BaGa2O4 (Fd-3m)

This crystal was built from BaIn2O4 (Fd-3m) by replacing In by Ga.

Structure relaxed by r2SCAN in the program VASP. Also run on that structure: the hybrid HSE06 (VASP). Relaxed separately: PBEsol (VASP).

Computing times, on virtual CPUs of a shared Intel Xeon server
Method | k-points | One run
r2SCAN (VASP) | 5×5×5 | 2.3 min on 2 CPUs
PBEsol (VASP) | 5×5×5 | 2.5 min on 1 CPU
r2SCAN+D4 (VASP) | 5×5×5 | 6.6 min on 1 CPU
MS-B86bl (VASP) | 5×5×5 | 2.9 min on 2 CPUs
HSE06 (VASP) | 3×3×3 | 5.2 min on 12 CPUs
DD-RSH-CAM (VASP) | 3×3×3 | 6.4 min on 12 CPUs
One run is the wall time to compute the 14-atom cell from scratch, at fixed geometry with those k-points, plus any analysis of its bands, orbitals and charges, which differs between methods. One run of DD-RSH-CAM (VASP) leaves out the run for its permittivity.

A machine-learned potential finds that this structure, once disturbed, distorts and gains at least 195 meV per atom.

The crystal is cubic (Fd-3m). Its primitive cell in POSCAR format:
BaGa2O4
1.0
0 4.5524 4.5524
4.5524 0 4.5524
4.5524 4.5524 0
O Ga Ba
8 4 2
Direct
0.9004 0.9004 0.9004
0.3496 0.3496 0.3496
0.9512 0.3496 0.3496
0.2988 0.9004 0.9004
0.9004 0.9004 0.2988
0.3496 0.3496 0.9512
0.3496 0.9512 0.3496
0.9004 0.2988 0.9004
0.125 0.125 0.125
0.625 0.125 0.125
0.125 0.125 0.625
0.125 0.625 0.125
0.75 0.75 0.75
0.5 0.5 0.5

Property | r2SCAN | HSE06 | PBEsol
Band gap (eV) | 2.03 | 3.07 | 1.46
Formation energy (eV/atom) | −2.122 | n/a | −2.010
Volume per atom (Å³) | 13.48 | n/a | 13.42
Bulk modulus (GPa) | 141 | n/a | 135
Harmonic-mean electron mass (m_e) | 0.298 | n/a | 0.277
Harmonic-mean hole mass (m_e) | 1.87 | n/a | 1.84

In r2SCAN the gap is indirect; the valence edge is mainly O p. The hybrid DD-RSH-CAM in the program VASP disagrees on the band gap, giving 4.19 eV.

At 0 K, PBEsol in the program Quantum ESPRESSO finds it unstable, with imaginary vibration at the zone centre (down to 83i cm⁻¹).